Relaxed structures: Cd2Sb2O7

A uniaxial stress strained Cd2Sb2O7 along [001]. Positive strain is tensile. Indices refer to the conventional cell of the ordered crystal (Fd-3m). The atoms and the rest of the lattice relaxed, so that the only stress is the imposed one.

Cd2Sb2O7 (Fd-3m), +1% uniaxial strain along [001], relaxed in PBEsol (VASP):
{"group": "I4_1/amd", "origin": 2, "cell": {"a": 7.28, "c": 10.43}, "sites": [["Cd", "8d", 0, 0, 0.5], ["O", "4b", 0, 0.25, 0.375], ["O", "8e", 0, 0.25, 0.0746], ["O", "16g", 0.1997, 0.0503, 0.875], ["Sb", "8c", 0, 0, 0]]}

Cd2Sb2O7 (Fd-3m), +2% uniaxial strain along [001], relaxed in PBEsol (VASP):
{"group": "I4_1/amd", "origin": 2, "cell": {"a": 7.26, "c": 10.533}, "sites": [["Cd", "8d", 0, 0, 0.5], ["O", "4b", 0, 0.25, 0.375], ["O", "8e", 0, 0.25, 0.0743], ["O", "16g", 0.1996, 0.0504, 0.875], ["Sb", "8c", 0, 0, 0]]}

Cd2Sb2O7 (Fd-3m), +3% uniaxial strain along [001], relaxed in PBEsol (VASP):
{"group": "I4_1/amd", "origin": 2, "cell": {"a": 7.241, "c": 10.637}, "sites": [["Cd", "8d", 0, 0, 0.5], ["O", "4b", 0, 0.25, 0.375], ["O", "8e", 0, 0.25, 0.074], ["O", "16g", 0.1995, 0.0505, 0.875], ["Sb", "8c", 0, 0, 0]]}

Cd2Sb2O7 (Fd-3m), +3% uniaxial strain along [001], other dimensions held, relaxed in PBEsol (VASP):
{"group": "I4_1/amd", "origin": 2, "cell": {"a": 7.302, "c": 10.637}, "sites": [["Cd", "8d", 0, 0, 0.5], ["O", "4b", 0, 0.25, 0.375], ["O", "8e", 0, 0.25, 0.0735], ["O", "16g", 0.199, 0.051, 0.875], ["Sb", "8c", 0, 0, 0]]}
